NiCoAl5 (R3m)

NiCoAl5 was built from NiCuAl5 (R3m; itself made from Al by substitution) by replacing Cu by Co.

Method
The DFT code relaxed the cell in PBEsol, with the DFT code's soft PAW datasets, plane waves to 420 eV, Gaussian smearing of 0.1 eV. A copy was also relaxed with the machine-learned potential PET-OMat-S.

Computing times, on virtual CPUs of a shared Intel Xeon (Granite Rapids) server
Method | k-points | One run
PBEsol | 14×14×14 | 2.5 min on 4 CPUs
PET-OMat-S | n/a | under 1 s on 1 CPU
One run is the wall time to compute the 7-atom cell from scratch, at fixed geometry with those k-points, plus any analysis of its bands, orbitals and charges, which differs between methods.

The density of states is a broadened average over interpolated bands, and can be 20% or more from the value at the Fermi level itself. Bulk NiCoAl5 was computed with parallel spins. At its relaxed geometry under PBEsol, the lower of two antiparallel starts ends within 15 meV per magnetic atom, so the true order is left open.

Structure
The crystal is trigonal, R3m (No. 160, hexagonal axes), with a = 2.756 Å, c = 44.062 Å. Its sites are Al 3a (0, 0, 0.2961), 3a (0, 0, 0.5748), 3a (0, 0, 0.8539), 3a (0, 0, 0.1329), 3a (0, 0, 0.7137); Ni 3a (0, 0, 0.4240); Co 3a (0, 0, 0.0045).

Properties
Property | PBEsol | PET-OMat-S
Formation energy (eV/atom) | −0.203 | −0.197
Spin moment per atom (μB) | 0.07 | n/a
Volume per atom (Å³) | 13.81 | 14.09
Bulk modulus (GPa) | n/a | 107
Density of states at E_F (states/eV per atom) | 0.45 | n/a

It has no band gap in PBEsol.

Stability
At 0 K, PET-OMat-S finds no imaginary vibration in a supercell of 28 atoms.